Relaxed structures: LiCl

The crystal structure of LiCl was changed from rocksalt to P-62m, CsCl type or wurtzite. The composition was held, and the atoms and the lattice relaxed within each structure's symmetry.

LiCl (Fm-3m), relaxed in SCAN (GPAW):
{"group": "Fm-3m", "cell": {"a": 5.109}, "sites": [["Cl", "4b", 0, 0, 0.5], ["Li", "4a", 0, 0, 0]]}

LiCl (P63/mmc), unstable to distortion according to a learned potential, relaxed in r2SCAN (VASP):
{"group": "P6_3/mmc", "cell": {"a": 3.524, "c": 6.499}, "sites": [["Cl", "2a", 0, 0, 0], ["Li", "2c", "1/3", "2/3", 0.25]]}

LiCl (P63/mmc), unstable to distortion according to a learned potential, relaxed in PBE (VASP):
{"group": "P6_3/mmc", "cell": {"a": 3.566, "c": 6.538}, "sites": [["Cl", "2a", 0, 0, 0], ["Li", "2c", "1/3", "2/3", 0.25]]}

LiCl (P63/mmc), unstable to distortion according to a learned potential, relaxed in WC (GPAW):
{"group": "P6_3/mmc", "cell": {"a": 3.514, "c": 6.476}, "sites": [["Cl", "2a", 0, 0, 0], ["Li", "2c", "1/3", "2/3", 0.25]]}

LiCl (P63/mmc), unstable to distortion according to a learned potential, relaxed in SCAN (GPAW):
{"group": "P6_3/mmc", "cell": {"a": 3.538, "c": 6.52}, "sites": [["Cl", "2a", 0, 0, 0], ["Li", "2c", "1/3", "2/3", 0.25]]}

LiCl (Pm-3m), unstable to distortion according to a learned potential, relaxed in r2SCAN (VASP):
{"group": "Pm-3m", "cell": {"a": 3.255}, "sites": [["Cl", "1b", 0.5, 0.5, 0.5], ["Li", "1a", 0, 0, 0]]}

LiCl (Pm-3m), unstable to distortion according to a learned potential, relaxed in WC (GPAW):
{"group": "Pm-3m", "cell": {"a": 3.227}, "sites": [["Cl", "1b", 0.5, 0.5, 0.5], ["Li", "1a", 0, 0, 0]]}

LiCl (Pm-3m), unstable to distortion according to a learned potential, relaxed in SCAN (GPAW):
{"group": "Pm-3m", "cell": {"a": 3.262}, "sites": [["Cl", "1b", 0.5, 0.5, 0.5], ["Li", "1a", 0, 0, 0]]}

LiCl (P63mc), relaxed in r2SCAN (VASP):
{"group": "P6_3mc", "cell": {"a": 3.886, "c": 6.197}, "sites": [["Cl", "2b", "1/3", "2/3", 0.379], ["Li", "2b", "1/3", "2/3", 0.997]]}

LiCl (P63mc), relaxed in WC (GPAW):
{"group": "P6_3mc", "cell": {"a": 3.913, "c": 6.203}, "sites": [["Cl", "2b", "1/3", "2/3", 0.3796], ["Li", "2b", "1/3", "2/3", 0.9964]]}

LiCl (P63mc), relaxed in SCAN (GPAW):
{"group": "P6_3mc", "cell": {"a": 3.884, "c": 6.228}, "sites": [["Cl", "2b", "1/3", "2/3", 0.378], ["Li", "2b", "1/3", "2/3", 0.998]]}
